Relaxed structures: K3CrH6

One point defect at a time was put into K3CrH6: K vacancy (6-fold site); Cr vacancy; Cr interstitial. The perfect cell has 40 atoms. Its lattice was held, and the atoms relaxed.

K3CrH6 (Fm-3m), spin-polarized, relaxed in r2SCAN:
{"group": "Fm-3m", "cell": {"a": 8.478}, "sites": [["Cr", "4b", 0, 0, 0.5], ["H", "24e", 0, 0, 0.2954], ["K", "4a", 0, 0, 0], ["K", "8c", 0.25, 0.25, 0.25]]}

K3CrH6 (Fm-3m), spin-polarized, relaxed in PBEsol:
{"group": "Fm-3m", "cell": {"a": 8.407}, "sites": [["Cr", "4b", 0, 0, 0.5], ["H", "24e", 0, 0, 0.2953], ["K", "4a", 0, 0, 0], ["K", "8c", 0.25, 0.25, 0.25]]}

A neutral K vacancy (6-fold site) in K3CrH6 (Fm-3m), 40-atom cell, spin-polarized, relaxed in r2SCAN:
39
Lattice="8.4783 0 0 0 -8.4783 0 0 0 -8.4783" pbc="T T T"
H 5.968 -8.466 -8.462
H 1.726 -4.251 -8.466
H 0.013 -2.515 -8.468
H 4.228 -6.76 -8.365
H 8.462 -4.258 -6.762
H 4.219 -0.122 -6.765
K 1.918 -6.578 -6.573
K 6.513 -6.507 -6.514
K 1.96 -1.991 -6.527
K 6.49 -1.982 -6.499
H 8.46 -0.022 -5.973
H 4.331 -3.901 -5.926
H 3.72 -5.854 -4.556
H 0.155 -6.762 -4.266
H 5.877 -4.784 -4.27
H 1.721 -0.153 -4.265
H 6.762 -8.328 -4.229
K 0.002 -4.24 -4.247
Cr 4.242 -4.24 -4.247
H 2.607 -3.697 -4.224
H 8.329 -1.719 -4.227
Cr 0.002 -0.001 -4.247
K 4.242 -0.001 -4.247
H 4.764 -2.627 -3.938
H 4.153 -4.58 -2.568
H 0.023 -8.459 -2.521
K 1.993 -6.499 -1.995
K 6.523 -6.49 -1.966
K 1.971 -1.974 -1.98
K 6.565 -1.903 -1.92
H 4.265 -8.359 -1.729
H 0.022 -4.223 -1.732
H 4.255 -1.721 -0.129
H 8.47 -5.966 -0.026
Cr 0.002 -4.24 -0.008
K 4.242 -4.24 -0.008
H 6.757 -4.23 -0.028
H 2.516 -0.015 -0.032
Cr 4.242 -0.001 -0.008

A neutral K vacancy (6-fold site) in K3CrH6 (Fm-3m), 40-atom cell, spin-polarized, relaxed in PBEsol:
39
Lattice="8.4069 0 0 0 -8.4069 0 0 0 -8.4069" pbc="T T T"
H 5.922 -8.394 -8.388
H 1.714 -4.218 -8.391
H 0.016 -2.489 -8.394
H 4.192 -6.7 -8.297
H 8.385 -4.226 -6.702
H 4.18 -0.119 -6.706
K 1.908 -6.517 -6.513
K 1.951 -1.979 -6.466
K 6.445 -6.444 -6.449
K 6.429 -1.968 -6.438
H 4.303 -3.867 -5.89
H 8.386 -0.02 -5.927
H 3.674 -5.814 -4.515
H 6.703 -8.258 -4.19
H 0.152 -6.702 -4.23
H 5.835 -4.761 -4.225
K 0.002 -4.205 -4.211
Cr 4.206 -4.205 -4.211
H 2.577 -3.648 -4.197
H 8.259 -1.707 -4.192
H 1.709 -0.152 -4.232
Cr 0.002 -0.001 -4.211
K 4.206 -0.001 -4.211
H 4.738 -2.596 -3.907
H 0.026 -8.39 -2.495
H 4.109 -4.542 -2.532
K 1.983 -6.441 -1.984
K 6.461 -6.431 -1.956
K 1.967 -1.965 -1.973
K 6.504 -1.893 -1.909
H 4.232 -8.29 -1.716
H 0.026 -4.184 -1.72
H 4.22 -1.709 -0.125
H 8.396 -5.92 -0.028
Cr 0.002 -4.205 -0.008
K 4.206 -4.205 -0.008
H 6.698 -4.191 -0.031
H 2.49 -0.015 -0.035
Cr 4.206 -0.001 -0.008

A neutral Cr interstitial in K3CrH6 (Fm-3m), 40-atom cell, spin-polarized, relaxed in r2SCAN:
41
Lattice="8.4783 0 0 0 -8.4783 0 0 0 -8.4783" pbc="T T T"
H 1.685 -4.479 -8.451
K 4.372 -4.115 -8.465
Cr 8.374 -4.116 -8.459
Cr 4.339 -0.079 -8.458
H 6.318 -8.281 -8.399
H 4.063 -6.756 -8.394
H 7.599 -5.707 -8.42
H 0.175 -2.143 -8.386
H 2.693 -0.729 -8.41
H 8.343 -4.094 -6.694
H 4.387 -0.178 -6.694
K 6.308 -6.616 -6.309
K 2.291 -6.23 -6.348
K 1.862 -2.133 -6.312
H 4.137 -4.327 -6.009
K 6.282 -2.219 -5.983
H 0.338 -8.088 -5.591
H 5.886 -4.396 -4.358
H 4.132 -6.084 -4.298
H 2.427 -4.369 -4.263
Cr 4.154 -4.354 -4.297
H 4.13 -2.624 -4.319
H 8.443 -1.81 -4.275
K 8.418 -4.543 -4.227
K 3.998 -0.111 -4.214
H 6.675 -0.036 -4.247
Cr 8.411 -0.075 -3.903
H 1.604 -0.091 -3.477
H 8.43 -6.905 -3.391
K 6.183 -2.396 -2.691
H 4.219 -4.328 -2.555
K 2.371 -6.197 -2.185
H 7.975 -0.533 -2.211
K 6.219 -6.561 -2.033
K 1.916 -2.24 -2.004
H 4.272 -8.451 -1.729
H 8.41 -4.14 -1.738
K 0.625 -7.747 -0.18
H 5.15 -1.707 -0.195
Cr 6.997 -1.455 -0.188
H 6.751 -3.288 -0.123

A neutral Cr interstitial in K3CrH6 (Fm-3m), 40-atom cell, spin-polarized, relaxed in PBEsol:
41
Lattice="8.4069 0 0 0 -8.4069 0 0 0 -8.4069" pbc="T T T"
H 6.206 -8.204 -8.364
H 1.624 -4.417 -8.354
K 4.331 -4.08 -8.386
Cr 8.305 -4.001 -8.389
H 0.191 -2.191 -8.36
Cr 4.397 -0.085 -8.389
H 4.033 -6.762 -8.314
H 7.652 -5.59 -8.334
H 2.777 -0.661 -8.326
H 8.249 -3.997 -6.654
H 4.407 -0.179 -6.655
K 6.234 -6.512 -6.208
K 2.259 -6.187 -6.232
K 1.898 -2.151 -6.207
H 4.076 -4.328 -5.972
K 6.261 -2.155 -5.982
H 0.262 -8.124 -5.534
H 5.825 -4.375 -4.352
Cr 4.101 -4.322 -4.268
H 4.053 -2.599 -4.335
H 4.084 -6.041 -4.241
K 8.333 -4.461 -4.179
H 2.384 -4.344 -4.229
H 8.362 -1.814 -4.193
K 3.985 -0.104 -4.168
H 6.601 -0.047 -4.184
Cr 8.314 -0.1 -3.836
H 1.583 -0.091 -3.468
H 8.347 -6.844 -3.412
K 6.07 -2.393 -2.727
H 4.157 -4.28 -2.529
K 2.309 -6.153 -2.168
K 6.164 -6.46 -2.057
H 7.858 -0.56 -2.094
K 1.949 -2.235 -2.041
H 4.259 -8.387 -1.694
H 8.347 -4.096 -1.702
Cr 6.969 -1.423 -0.353
H 5.118 -1.667 -0.185
K 0.602 -7.743 -0.057
H 6.729 -3.262 -0.126
